Relaxed structures: W4S3Se4Te

A uniaxial stress strained W4S3Se4Te along [010]. Positive strain is tensile. Indices refer to the conventional cell of the ordered crystal (Cm). The atoms and the rest of the lattice relaxed, so that the only stress is the imposed one.

W4S3Se4Te (Cm), relaxed in rev-vdW-DF2 (VASP):
{"group": "Cm", "cell": {"a": 26.813, "b": 3.28, "c": 5.668, "beta": 102.0}, "sites": [["S", "2a", 0.0692, 0.5, 0.914], ["S", "2a", 0.185, 0, 0.5279], ["S", "2a", 0.3114, 0.5, 0.4699], ["Se", "2a", 0.0616, 0, 0.4076], ["Se", "2a", 0.1927, 0.5, 0.0362], ["Se", "2a", 0.3064, 0, 0.9615], ["Se", "2a", 0.436, 0.5, 0.5914], ["Te", "2a", 0.4433, 0, 0.0968], ["W", "2a", 0.1269, 0.5, 0.3045], ["W", "2a", 0.1272, 0, 0.805], ["W", "2a", 0.37, 0.5, 0.1994], ["W", "2a", 0.3702, 0, 0.6857]]}

W4S3Se4Te (Cm), -1.6% uniaxial strain along [010], relaxed in r2SCAN+D3(BJ) (VASP):
{"group": "Cm", "cell": {"a": 26.853, "b": 3.224, "c": 5.682, "beta": 101.99}, "sites": [["S", "2a", 0.1882, 0, 0.5302], ["S", "2a", 0.3154, 0.5, 0.4721], ["S", "2a", 0.4303, 0, 0.0851], ["Se", "2a", 0.0647, 0, 0.4099], ["Se", "2a", 0.193, 0.5, 0.0383], ["Se", "2a", 0.3079, 0, 0.9639], ["Se", "2a", 0.4377, 0.5, 0.5911], ["Te", "2a", 0.0574, 0.5, 0.9044], ["W", "2a", 0.1298, 0.5, 0.3136], ["W", "2a", 0.1301, 0, 0.7998], ["W", "2a", 0.3726, 0.5, 0.1956], ["W", "2a", 0.373, 0, 0.6961]]}

W4S3Se4Te (Cm), -1.6% uniaxial strain along [010], relaxed in rev-vdW-DF2 (VASP):
{"group": "Cm", "cell": {"a": 26.89, "b": 3.227, "c": 5.685, "beta": 101.99}, "sites": [["S", "2a", 0.0691, 0.5, 0.9149], ["S", "2a", 0.1851, 0, 0.529], ["S", "2a", 0.3113, 0.5, 0.4686], ["Se", "2a", 0.0615, 0, 0.4088], ["Se", "2a", 0.1928, 0.5, 0.0375], ["Se", "2a", 0.3062, 0, 0.9602], ["Se", "2a", 0.4361, 0.5, 0.5903], ["Te", "2a", 0.4434, 0, 0.0959], ["W", "2a", 0.1269, 0.5, 0.3043], ["W", "2a", 0.1273, 0, 0.8049], ["W", "2a", 0.37, 0.5, 0.1995], ["W", "2a", 0.3702, 0, 0.686]]}

W4S3Se4Te (Cm), -0.8% uniaxial strain along [010], relaxed in r2SCAN+D3(BJ) (VASP):
{"group": "Cm", "cell": {"a": 26.818, "b": 3.251, "c": 5.673, "beta": 101.99}, "sites": [["S", "2a", 0.1882, 0, 0.5294], ["S", "2a", 0.3154, 0.5, 0.4728], ["S", "2a", 0.4302, 0, 0.0856], ["Se", "2a", 0.0647, 0, 0.4093], ["Se", "2a", 0.193, 0.5, 0.0375], ["Se", "2a", 0.3079, 0, 0.9646], ["Se", "2a", 0.4376, 0.5, 0.5917], ["Te", "2a", 0.0575, 0.5, 0.9038], ["W", "2a", 0.1298, 0.5, 0.3136], ["W", "2a", 0.1301, 0, 0.7997], ["W", "2a", 0.3726, 0.5, 0.1957], ["W", "2a", 0.373, 0, 0.6962]]}

W4S3Se4Te (Cm), -0.8% uniaxial strain along [010], relaxed in rev-vdW-DF2 (VASP):
{"group": "Cm", "cell": {"a": 26.851, "b": 3.254, "c": 5.676, "beta": 101.99}, "sites": [["S", "2a", 0.1886, 0, 0.5307], ["S", "2a", 0.315, 0.5, 0.4715], ["S", "2a", 0.4308, 0, 0.0856], ["Se", "2a", 0.0639, 0, 0.4091], ["Se", "2a", 0.1937, 0.5, 0.0391], ["Se", "2a", 0.3073, 0, 0.9632], ["Se", "2a", 0.4384, 0.5, 0.5918], ["Te", "2a", 0.0566, 0.5, 0.9037], ["W", "2a", 0.1298, 0.5, 0.3141], ["W", "2a", 0.13, 0, 0.8005], ["W", "2a", 0.3728, 0.5, 0.1951], ["W", "2a", 0.3731, 0, 0.6956]]}

W4S3Se4Te (Cm), +0.8% uniaxial strain along [010], relaxed in r2SCAN+D3(BJ) (VASP):
{"group": "Cm", "cell": {"a": 26.745, "b": 3.303, "c": 5.655, "beta": 101.99}, "sites": [["S", "2a", 0.07, 0.5, 0.9133], ["S", "2a", 0.1844, 0, 0.5259], ["S", "2a", 0.312, 0.5, 0.4721], ["Se", "2a", 0.0625, 0, 0.4069], ["Se", "2a", 0.192, 0.5, 0.0339], ["Se", "2a", 0.3072, 0, 0.964], ["Se", "2a", 0.4351, 0.5, 0.592], ["Te", "2a", 0.4424, 0, 0.0973], ["W", "2a", 0.127, 0.5, 0.3036], ["W", "2a", 0.1274, 0, 0.8041], ["W", "2a", 0.3699, 0.5, 0.2005], ["W", "2a", 0.3702, 0, 0.6864]]}

W4S3Se4Te (Cm), +0.8% uniaxial strain along [010], relaxed in rev-vdW-DF2 (VASP):
{"group": "Cm", "cell": {"a": 26.776, "b": 3.306, "c": 5.659, "beta": 101.99}, "sites": [["S", "2a", 0.1885, 0, 0.5293], ["S", "2a", 0.3151, 0.5, 0.4727], ["S", "2a", 0.4307, 0, 0.0865], ["Se", "2a", 0.0641, 0, 0.408], ["Se", "2a", 0.1936, 0.5, 0.0377], ["Se", "2a", 0.3074, 0, 0.9644], ["Se", "2a", 0.4383, 0.5, 0.593], ["Te", "2a", 0.0568, 0.5, 0.9027], ["W", "2a", 0.1298, 0.5, 0.3144], ["W", "2a", 0.13, 0, 0.8006], ["W", "2a", 0.3728, 0.5, 0.195], ["W", "2a", 0.373, 0, 0.6955]]}

W4S3Se4Te (Cm), +1.6% uniaxial strain along [010], relaxed in r2SCAN+D3(BJ) (VASP):
{"group": "Cm", "cell": {"a": 26.714, "b": 3.329, "c": 5.646, "beta": 101.98}, "sites": [["S", "2a", 0.07, 0.5, 0.9128], ["S", "2a", 0.1844, 0, 0.5252], ["S", "2a", 0.312, 0.5, 0.473], ["Se", "2a", 0.0625, 0, 0.4063], ["Se", "2a", 0.192, 0.5, 0.0332], ["Se", "2a", 0.3072, 0, 0.9648], ["Se", "2a", 0.435, 0.5, 0.5926], ["Te", "2a", 0.4423, 0, 0.0978], ["W", "2a", 0.1271, 0.5, 0.3035], ["W", "2a", 0.1274, 0, 0.804], ["W", "2a", 0.37, 0.5, 0.2006], ["W", "2a", 0.3701, 0, 0.6863]]}

W4S3Se4Te (Cm), +1.6% uniaxial strain along [010], relaxed in rev-vdW-DF2 (VASP):
{"group": "Cm", "cell": {"a": 26.737, "b": 3.332, "c": 5.65, "beta": 101.99}, "sites": [["S", "2a", 0.1884, 0, 0.5281], ["S", "2a", 0.3152, 0.5, 0.4738], ["S", "2a", 0.4306, 0, 0.0874], ["Se", "2a", 0.0641, 0, 0.407], ["Se", "2a", 0.1935, 0.5, 0.0365], ["Se", "2a", 0.3074, 0, 0.9656], ["Se", "2a", 0.4383, 0.5, 0.594], ["Te", "2a", 0.0568, 0.5, 0.9018], ["W", "2a", 0.1298, 0.5, 0.3141], ["W", "2a", 0.13, 0, 0.8001], ["W", "2a", 0.3728, 0.5, 0.1954], ["W", "2a", 0.373, 0, 0.696]]}

W4S3Se4Te (Cm), +1.6% uniaxial strain along [010], other dimensions held, relaxed in r2SCAN+D3(BJ) (VASP):
{"group": "Cm", "cell": {"a": 26.784, "b": 3.329, "c": 5.665, "beta": 101.99}, "sites": [["S", "2a", 0.0703, 0.5, 0.9138], ["S", "2a", 0.1842, 0, 0.5257], ["S", "2a", 0.3122, 0.5, 0.4724], ["Se", "2a", 0.0628, 0, 0.4072], ["Se", "2a", 0.1918, 0.5, 0.0337], ["Se", "2a", 0.3074, 0, 0.9642], ["Se", "2a", 0.4348, 0.5, 0.5916], ["Te", "2a", 0.442, 0, 0.0968], ["W", "2a", 0.1271, 0.5, 0.3041], ["W", "2a", 0.1274, 0, 0.8046], ["W", "2a", 0.3699, 0.5, 0.2002], ["W", "2a", 0.3701, 0, 0.6857]]}

W4S3Se4Te (Cm), +1.6% uniaxial strain along [010], other dimensions held, relaxed in rev-vdW-DF2 (VASP):
{"group": "Cm", "cell": {"a": 26.812, "b": 3.332, "c": 5.668, "beta": 102.0}, "sites": [["S", "2a", 0.1882, 0, 0.5287], ["S", "2a", 0.3154, 0.5, 0.4732], ["S", "2a", 0.4304, 0, 0.0864], ["Se", "2a", 0.0644, 0, 0.408], ["Se", "2a", 0.1933, 0.5, 0.0371], ["Se", "2a", 0.3076, 0, 0.965], ["Se", "2a", 0.438, 0.5, 0.5931], ["Te", "2a", 0.0571, 0.5, 0.9028], ["W", "2a", 0.1298, 0.5, 0.3148], ["W", "2a", 0.13, 0, 0.8005], ["W", "2a", 0.3728, 0.5, 0.1949], ["W", "2a", 0.373, 0, 0.6954]]}
